Relaxed structures: CsC8

Films of CsC8 with (10-10) faces were cut to different thicknesses. Each has the bulk's composition, and bare surfaces. The in-plane lattice was held at the bulk's, and all atoms relaxed.

CsC8 (P6/mmm), relaxed in PBEsol (Quantum ESPRESSO):
{"group": "P6/mmm", "cell": {"a": 4.954, "c": 5.892}, "sites": [["C", "2c", "1/3", "2/3", 0], ["C", "6l", 0.1665, 0.333, 0], ["Cs", "1b", 0, 0, 0.5]]}

The (10-10) surface of CsC8 (P6/mmm), 4.3 Å film, relaxed in PBEsol (Quantum ESPRESSO):
9
Lattice="4.9545 0 0 0 5.8918 0 0 0 15.8624" pbc="T T F"
C 2.477 0 6.139
C 0 0 6.338
C 1.239 0 6.256
C 3.715 0 6.256
Cs 2.477 2.946 7.931
C 0 0 9.525
C 1.239 0 9.606
C 3.715 0 9.606
C 2.477 0 9.723
